Relaxed structures: In2O3

In In2O3, one In atom in 16 (site 1 of 2) was replaced by Te, W or Pb. All runs used one cell of 40 atoms, in which the atoms and the lattice relaxed.

In2O3 (Ia-3), relaxed in HSE06:
{"group": "Ia-3", "cell": {"a": 10.139}, "sites": [["In", "8b", 0.25, 0.25, 0.25], ["In", "24d", 0, 0.25, 0.4661], ["O", "48e", 0.11, 0.1545, 0.6178]]}

In2O3 (Ia-3), relaxed in PBE0:
{"group": "Ia-3", "cell": {"a": 10.137}, "sites": [["In", "8b", 0.25, 0.25, 0.25], ["In", "24d", 0, 0.25, 0.4662], ["O", "48e", 0.1099, 0.1544, 0.6178]]}

Te substituting for In (site 1 of 2) in In2O3 (Ia-3), 1 in 16, relaxed in r2SCAN:
{"group": "R-3", "cell": {"a": 14.456, "c": 8.841}, "sites": [["In", "9e", 0, 0.5, 0], ["In", "18f", 0.011, 0.7692, 0.0229], ["In", "18f", 0.072, 0.1777, 0.6421], ["O", "18f", 0.0002, 0.7293, 0.2634], ["O", "18f", 0.0096, 0.4828, 0.7539], ["O", "18f", 0.0635, 0.1639, 0.3905], ["O", "18f", 0.0729, 0.918, 0.8835], ["Te", "3a", 0, 0, 0]]}

Te substituting for In (site 1 of 2) in In2O3 (Ia-3), 1 in 16, relaxed in PBEsol:
{"group": "R-3", "cell": {"a": 14.454, "c": 8.851}, "sites": [["In", "9e", 0, 0.5, 0], ["In", "18f", 0.0111, 0.7694, 0.0231], ["In", "18f", 0.072, 0.1778, 0.642], ["O", "18f", 0.0001, 0.7293, 0.2634], ["O", "18f", 0.0099, 0.4831, 0.7539], ["O", "18f", 0.0636, 0.1641, 0.3909], ["O", "18f", 0.0728, 0.9183, 0.8832], ["Te", "3a", 0, 0, 0]]}

Te substituting for In (site 1 of 2) in In2O3 (Ia-3), 1 in 16, relaxed in r2SCAN+rVV10:
{"group": "R-3", "cell": {"a": 14.416, "c": 8.814}, "sites": [["In", "9d", 0, 0.5, 0.5], ["In", "18f", 0.011, 0.7692, 0.5228], ["In", "18f", 0.072, 0.1777, 0.1422], ["O", "18f", 0.0002, 0.7292, 0.7632], ["O", "18f", 0.0093, 0.4825, 0.2539], ["O", "18f", 0.0635, 0.1638, 0.8901], ["O", "18f", 0.0727, 0.9177, 0.3835], ["Te", "3b", 0, 0, 0.5]]}

Te substituting for In (site 1 of 2) in In2O3 (Ia-3), 1 in 16, relaxed in HSE06:
{"group": "R-3", "cell": {"a": 14.424, "c": 8.829}, "sites": [["In", "9e", 0, 0.5, 0], ["In", "18f", 0.0111, 0.7693, 0.0228], ["In", "18f", 0.072, 0.1776, 0.6423], ["O", "18f", 0, 0.7293, 0.2631], ["O", "18f", 0.0096, 0.4829, 0.7536], ["O", "18f", 0.0636, 0.1641, 0.3908], ["O", "18f", 0.0726, 0.9183, 0.8838], ["Te", "3a", 0, 0, 0]]}

W substituting for In (site 1 of 2) in In2O3 (Ia-3), 1 in 16, spin-polarized, relaxed in r2SCAN (doubtful: the k-mesh, or the interpolation on it, may be too coarse):
{"group": "R-3", "cell": {"a": 14.391, "c": 8.794}, "sites": [["In", "9d", 0, 0.5, 0.5], ["In", "18f", 0.0131, 0.7725, 0.5203], ["In", "18f", 0.071, 0.1761, 0.1452], ["O", "18f", 0.001, 0.2704, 0.2391], ["O", "18f", 0.0096, 0.4818, 0.2519], ["O", "18f", 0.0632, 0.1647, 0.8916], ["O", "18f", 0.0687, 0.925, 0.3868], ["W", "3b", 0, 0, 0.5]]}

W substituting for In (site 1 of 2) in In2O3 (Ia-3), 1 in 16, spin-polarized, relaxed in PBEsol:
{"group": "R-3", "cell": {"a": 14.396, "c": 8.825}, "sites": [["In", "9d", 0, 0.5, 0.5], ["In", "18f", 0.0134, 0.7724, 0.5201], ["In", "18f", 0.0708, 0.1758, 0.1449], ["O", "18f", 0.0014, 0.2696, 0.24], ["O", "18f", 0.0103, 0.4822, 0.2514], ["O", "18f", 0.0633, 0.1651, 0.8923], ["O", "18f", 0.0664, 0.9265, 0.3865], ["W", "3b", 0, 0, 0.5]]}

W substituting for In (site 1 of 2) in In2O3 (Ia-3), 1 in 16, spin-polarized, relaxed in r2SCAN+rVV10 (doubtful: the k-mesh, or the interpolation on it, may be too coarse):
{"group": "R-3", "cell": {"a": 14.354, "c": 8.764}, "sites": [["In", "9e", 0, 0.5, 0], ["In", "18f", 0.0131, 0.7725, 0.02], ["In", "18f", 0.071, 0.1761, 0.6453], ["O", "18f", 0.0009, 0.2704, 0.7394], ["O", "18f", 0.0093, 0.4815, 0.7519], ["O", "18f", 0.0633, 0.1646, 0.3911], ["O", "18f", 0.0686, 0.9246, 0.8868], ["W", "3a", 0, 0, 0]]}

Pb substituting for In (site 1 of 2) in In2O3 (Ia-3), 1 in 16, relaxed in r2SCAN:
{"group": "R-3", "cell": {"a": 14.446, "c": 8.829}, "sites": [["In", "9e", 0, 0.5, 0], ["In", "18f", 0.01, 0.7692, 0.0239], ["In", "18f", 0.0724, 0.1785, 0.6417], ["O", "18f", 0.001, 0.7283, 0.2657], ["O", "18f", 0.0093, 0.4829, 0.756], ["O", "18f", 0.0637, 0.1633, 0.3905], ["O", "18f", 0.0754, 0.9144, 0.881], ["Pb", "3a", 0, 0, 0]]}

Pb substituting for In (site 1 of 2) in In2O3 (Ia-3), 1 in 16, relaxed in PBEsol:
{"group": "R-3", "cell": {"a": 14.447, "c": 8.837}, "sites": [["In", "9d", 0, 0.5, 0.5], ["In", "18f", 0.0103, 0.7695, 0.5237], ["In", "18f", 0.0723, 0.1784, 0.1417], ["O", "18f", 0.0008, 0.7286, 0.7653], ["O", "18f", 0.0096, 0.4832, 0.2556], ["O", "18f", 0.0637, 0.1636, 0.8909], ["O", "18f", 0.0749, 0.9156, 0.3814], ["Pb", "3b", 0, 0, 0.5]]}

Pb substituting for In (site 1 of 2) in In2O3 (Ia-3), 1 in 16, relaxed in r2SCAN+rVV10:
{"group": "R-3", "cell": {"a": 14.403, "c": 8.805}, "sites": [["In", "9e", 0, 0.5, 0], ["In", "18f", 0.01, 0.7692, 0.0239], ["In", "18f", 0.0724, 0.1785, 0.6418], ["O", "18f", 0.0011, 0.7283, 0.2654], ["O", "18f", 0.0091, 0.4827, 0.7559], ["O", "18f", 0.0637, 0.1632, 0.3901], ["O", "18f", 0.075, 0.9143, 0.8811], ["Pb", "3a", 0, 0, 0]]}

Pb substituting for In (site 1 of 2) in In2O3 (Ia-3), 1 in 16, relaxed in HSE06:
{"group": "R-3", "cell": {"a": 14.417, "c": 8.812}, "sites": [["In", "9d", 0, 0.5, 0.5], ["In", "18f", 0.0101, 0.7693, 0.5238], ["In", "18f", 0.0725, 0.1785, 0.1418], ["O", "18f", 0.001, 0.7284, 0.7656], ["O", "18f", 0.0093, 0.483, 0.2559], ["O", "18f", 0.0638, 0.1634, 0.8908], ["O", "18f", 0.0753, 0.9147, 0.3812], ["Pb", "3b", 0, 0, 0.5]]}
